Relaxed structures: NaAuSe2

Films of NaAuSe2 were cut with (010) or (100) faces. Each has the bulk's composition, and bare surfaces. The in-plane lattice was held at the bulk's, and all atoms relaxed.

The (100) surface of NaAuSe2 (P21/c), 13.6 Å film, relaxed in r2SCAN:
32
Lattice="8.4632 0 0 0 6.7797 0 0 0 25.3637" pbc="T T F"
Se 1.477 2.007 6.448
Se 2.755 5.397 6.448
Na 7.702 0.411 7.6
Na 4.993 3.801 7.6
Au 3.079 0.686 7.833
Au 1.152 4.076 7.833
Se 7.727 2.972 9.031
Se 4.968 6.362 9.031
Se 3.473 2.448 9.548
Se 0.759 5.838 9.548
Au 5.335 1.327 10.765
Au 7.359 4.717 10.765
Na 0.97 1.622 11.115
Na 3.261 5.012 11.115
Se 6.994 0.028 12.128
Se 5.701 3.418 12.128
Se 2.763 0.41 13.236
Se 1.469 3.8 13.236
Na 7.493 2.206 14.249
Na 5.202 5.596 14.249
Au 3.128 2.5 14.599
Au 1.104 5.89 14.599
Se 4.991 1.38 15.815
Se 7.704 4.769 15.815
Se 0.737 0.855 16.333
Se 3.495 4.245 16.333
Au 5.384 3.141 17.531
Au 7.311 6.531 17.531
Na 3.47 0.027 17.763
Na 0.761 3.417 17.763
Se 6.986 1.82 18.916
Se 5.708 5.21 18.916

The (100) surface of NaAuSe2 (P21/c), 13.6 Å film, relaxed in PBEsol:
32
Lattice="8.3595 0 0 0 6.7118 0 0 0 25.3637" pbc="T T F"
Se 1.45 1.94 6.46
Se 2.73 5.296 6.46
Na 7.593 0.324 7.586
Na 4.946 3.68 7.586
Au 3.036 0.634 7.848
Au 1.144 3.99 7.848
Se 7.619 2.889 9.031
Se 4.921 6.245 9.031
Se 3.425 2.387 9.553
Se 0.755 5.743 9.553
Au 5.275 1.262 10.769
Au 7.264 4.618 10.769
Na 0.943 1.606 11.116
Na 3.237 4.962 11.116
Se 5.619 3.332 12.134
Se 6.92 6.688 12.134
Se 2.741 0.457 13.23
Se 1.439 3.813 13.23
Na 7.417 2.183 14.248
Na 5.123 5.539 14.248
Au 3.084 2.528 14.595
Au 1.095 5.883 14.595
Se 4.935 1.403 15.811
Se 7.605 4.759 15.811
Se 0.741 0.9 16.332
Se 3.439 4.256 16.332
Au 5.323 3.155 17.516
Au 7.216 6.511 17.516
Na 3.414 0.11 17.778
Na 0.766 3.466 17.778
Se 6.91 1.849 18.904
Se 5.63 5.205 18.904

The (100) surface of NaAuSe2 (P21/c), 13.6 Å film, relaxed in HSE06:
32
Lattice="8.5445 0 0 0 6.7911 0 0 0 25.3637" pbc="T T F"
Se 1.497 2.013 6.457
Se 2.775 5.409 6.457
Na 7.785 0.442 7.582
Na 5.032 3.838 7.582
Au 3.104 0.691 7.823
Au 1.168 4.087 7.823
Se 7.843 2.994 9.025
Se 4.974 6.389 9.025
Se 3.539 2.447 9.52
Se 0.733 5.842 9.52
Au 5.393 1.34 10.727
Au 7.424 4.735 10.727
Na 1.005 1.616 11.126
Na 3.267 5.012 11.126
Se 7.044 0.034 12.072
Se 5.772 3.429 12.072
Se 2.772 0.405 13.292
Se 1.5 3.8 13.292
Na 7.54 2.218 14.238
Na 5.277 5.613 14.238
Au 3.152 2.495 14.636
Au 1.121 5.89 14.636
Se 5.005 1.388 15.844
Se 7.811 4.783 15.844
Se 0.702 0.84 16.339
Se 3.57 4.236 16.339
Au 5.44 3.143 17.54
Au 7.376 6.538 17.54
Na 0.759 3.392 17.781
Na 3.513 6.787 17.781
Se 7.047 1.821 18.907
Se 5.77 5.216 18.907
